Crystal record: Na3Ba2CaP2As (Amm2)

This crystal was built from Na3Sr3P2Sb (P-62m) by replacing Sr by Ba, then replacing 33.3% of the Ba by Ca in an ordered pattern, then replacing Sb by As.

The geometry is from r2SCAN (our DFT code, 500 eV cutoff) under symmetry constraints. Single-point runs followed with the hybrid HSE06 (our DFT code). Values from PBEsol (our DFT code) and the machine-learned potential PET-MAD-S 1.6 follow a separate relaxation.

Computing times, on virtual CPUs of a shared AMD EPYC server
Method | k-points | One run
r2SCAN (our DFT code) | 4×4×6 | 72 s on 1 CPU
PBEsol (our DFT code) | 4×4×6 | 50 s on 1 CPU
MGGAC (VASP) | 4×4×6 | not given
HSE06 (our DFT code) | 2×2×3 | 39 s on 1 CPU
HISS (our DFT code) | 2×2×3 | 49 s on 1 CPU
PET-MAD-S 1.6 | n/a | under 1 s on 1 CPU
One run is the wall time to compute the 9-atom cell from scratch, at fixed geometry with those k-points, plus any analysis of its bands, orbitals and charges, which differs between methods.

The formation energy's elemental references include orthorhombic P.

The crystal is orthorhombic (Amm2). Its primitive cell in POSCAR format:
Na3Ba2CaP2As
1.0
7.7773 -0.0733 0
-3.9521 6.8452 0
0 0 4.59
Na P Ca Ba As
3 2 1 2 1
Direct
0 0.7525 0
0.7619 0.0092 0
0.2381 0.2473 0
0.6871 0.3381 0
0.3129 0.651 0
0 0.4117 0.5
0.4208 0.9976 0.5
0.5792 0.5768 0.5
0 0.0157 0.5

Property | Method and value
Band gap (eV) | r2SCAN gives 1.54, HSE06 gives 1.87, PBEsol gives 1.10
Formation energy (eV/atom) | r2SCAN gives −0.995, PBEsol gives −0.821, PET-MAD-S 1.6 gives −1.019
Volume per atom (Å³) | r2SCAN gives 27.00, PBEsol gives 26.20, PET-MAD-S 1.6 gives 26.96
Mean static permittivity | r2SCAN gives 19.3
Bulk modulus (GPa) | PBEsol gives 38, PET-MAD-S 1.6 gives 37
Harmonic-mean electron mass (m_e) | r2SCAN gives 0.428, PBEsol gives 0.358
Harmonic-mean hole mass (m_e) | r2SCAN gives 0.41, PBEsol gives 0.33
Mean electronic permittivity | r2SCAN gives 7.46

In r2SCAN the gap is direct; the valence edge is mainly P p.

At 0 K, r2SCAN finds no imaginary vibration at the zone centre.